Relaxed structures: La4Te2SeS

In La4Te2SeS, a fraction x of the La atoms was replaced by Lu. Every composition used one cell of 8 atoms with 4 of these sites, and the atoms and the lattice relaxed.

La4Te2SeS (P2/m), relaxed in PBEsol (our DFT code):
{"group": "P2/m", "cell": {"a": 7.486, "b": 4.308, "c": 7.641, "beta": 108.95}, "sites": [["La", "2m", 0.2481, 0, 0.7188], ["La", "2n", 0.2696, 0.5, 0.2853], ["S", "1g", 0.5, 0, 0.5], ["Se", "1f", 0, 0.5, 0.5], ["Te", "1a", 0, 0, 0], ["Te", "1e", 0.5, 0.5, 0]]}

La4Te2SeS (P2/m), relaxed in SOGGA (VASP):
{"group": "P2/m", "cell": {"a": 7.449, "b": 4.287, "c": 7.611, "beta": 108.92}, "sites": [["La", "2m", 0.248, 0, 0.7188], ["La", "2n", 0.2696, 0.5, 0.2854], ["S", "1g", 0.5, 0, 0.5], ["Se", "1f", 0, 0.5, 0.5], ["Te", "1a", 0, 0, 0], ["Te", "1e", 0.5, 0.5, 0]]}

La4Te2SeS (P2/m), relaxed in HSE06 (our DFT code):
{"group": "P2/m", "cell": {"a": 7.573, "b": 4.354, "c": 7.717, "beta": 108.95}, "sites": [["La", "2m", 0.2473, 0, 0.7155], ["La", "2n", 0.2709, 0.5, 0.2883], ["S", "1g", 0.5, 0, 0.5], ["Se", "1f", 0, 0.5, 0.5], ["Te", "1a", 0, 0, 0], ["Te", "1e", 0.5, 0.5, 0]]}

La4Te2SeS (P2/m), relaxed in HSEsol (our DFT code):
{"group": "P2/m", "cell": {"a": 7.507, "b": 4.312, "c": 7.648, "beta": 108.93}, "sites": [["La", "2m", 0.2474, 0, 0.7162], ["La", "2n", 0.2705, 0.5, 0.2877], ["S", "1g", 0.5, 0, 0.5], ["Se", "1f", 0, 0.5, 0.5], ["Te", "1a", 0, 0, 0], ["Te", "1e", 0.5, 0.5, 0]]}

La2Lu2Te2SeS (P2/m), relaxed in PBEsol (our DFT code):
{"group": "P2/m", "cell": {"a": 7.233, "b": 4.136, "c": 7.459, "beta": 108.89}, "sites": [["La", "2n", 0.2701, 0.5, 0.2853], ["Lu", "2m", 0.251, 0, 0.7054], ["S", "1g", 0.5, 0, 0.5], ["Se", "1f", 0, 0.5, 0.5], ["Te", "1a", 0, 0, 0], ["Te", "1e", 0.5, 0.5, 0]]}

La2Lu2Te2SeS (P2/m), relaxed in SOGGA (VASP):
{"group": "P2/m", "cell": {"a": 7.197, "b": 4.118, "c": 7.439, "beta": 108.84}, "sites": [["La", "2n", 0.2703, 0.5, 0.2854], ["Lu", "2m", 0.2507, 0, 0.7063], ["S", "1g", 0.5, 0, 0.5], ["Se", "1f", 0, 0.5, 0.5], ["Te", "1a", 0, 0, 0], ["Te", "1e", 0.5, 0.5, 0]]}

La2Lu2Te2SeS (P2/m), relaxed in HSE06 (our DFT code):
{"group": "P2/m", "cell": {"a": 7.342, "b": 4.181, "c": 7.531, "beta": 108.92}, "sites": [["La", "2n", 0.2714, 0.5, 0.2871], ["Lu", "2m", 0.2523, 0, 0.7037], ["S", "1g", 0.5, 0, 0.5], ["Se", "1f", 0, 0.5, 0.5], ["Te", "1a", 0, 0, 0], ["Te", "1e", 0.5, 0.5, 0]]}

La2Lu2Te2SeS (P2/m), relaxed in HSEsol (our DFT code):
{"group": "P2/m", "cell": {"a": 7.268, "b": 4.14, "c": 7.467, "beta": 108.91}, "sites": [["La", "2n", 0.2711, 0.5, 0.2866], ["Lu", "2m", 0.2521, 0, 0.7044], ["S", "1g", 0.5, 0, 0.5], ["Se", "1f", 0, 0.5, 0.5], ["Te", "1a", 0, 0, 0], ["Te", "1e", 0.5, 0.5, 0]]}

LaLu3Te2SeS (Pm), relaxed in PBEsol (our DFT code):
{"group": "Pm", "cell": {"a": 7.122, "b": 4.018, "c": 7.254, "beta": 108.5}, "sites": [["La", "1b", 0.7321, 0.5, 0.717], ["Lu", "1a", 0.2484, 0, 0.7018], ["Lu", "1a", 0.7445, 0, 0.2879], ["Lu", "1b", 0.2784, 0.5, 0.2967], ["S", "1a", 0.4864, 0, 0.4852], ["Se", "1b", 0.0048, 0.5, 0.4872], ["Te", "1a", 0.0192, 0, 0.0199], ["Te", "1b", 0.4862, 0.5, 0.0044]]}

Lu4Te2SeS (P2/m), relaxed in PBEsol (our DFT code):
{"group": "P2/m", "cell": {"a": 6.967, "b": 3.961, "c": 7.078, "beta": 108.68}, "sites": [["Lu", "2m", 0.2509, 0, 0.7072], ["Lu", "2n", 0.2777, 0.5, 0.2967], ["S", "1g", 0.5, 0, 0.5], ["Se", "1f", 0, 0.5, 0.5], ["Te", "1a", 0, 0, 0], ["Te", "1e", 0.5, 0.5, 0]]}

Lu4Te2SeS (P2/m), relaxed in SOGGA (VASP):
{"group": "P2/m", "cell": {"a": 6.943, "b": 3.948, "c": 7.068, "beta": 108.63}, "sites": [["Lu", "2m", 0.2506, 0, 0.7077], ["Lu", "2n", 0.2773, 0.5, 0.2962], ["S", "1g", 0.5, 0, 0.5], ["Se", "1f", 0, 0.5, 0.5], ["Te", "1a", 0, 0, 0], ["Te", "1e", 0.5, 0.5, 0]]}

Lu4Te2SeS (P2/m), relaxed in HSE06 (our DFT code):
{"group": "P2/m", "cell": {"a": 7.055, "b": 4.025, "c": 7.172, "beta": 108.9}, "sites": [["Lu", "2m", 0.2518, 0, 0.7067], ["Lu", "2n", 0.2787, 0.5, 0.2971], ["S", "1g", 0.5, 0, 0.5], ["Se", "1f", 0, 0.5, 0.5], ["Te", "1a", 0, 0, 0], ["Te", "1e", 0.5, 0.5, 0]]}

Lu4Te2SeS (P2/m), relaxed in HSEsol (our DFT code):
{"group": "P2/m", "cell": {"a": 6.982, "b": 3.981, "c": 7.101, "beta": 108.87}, "sites": [["Lu", "2m", 0.2516, 0, 0.7072], ["Lu", "2n", 0.2783, 0.5, 0.2966], ["S", "1g", 0.5, 0, 0.5], ["Se", "1f", 0, 0.5, 0.5], ["Te", "1a", 0, 0, 0], ["Te", "1e", 0.5, 0.5, 0]]}
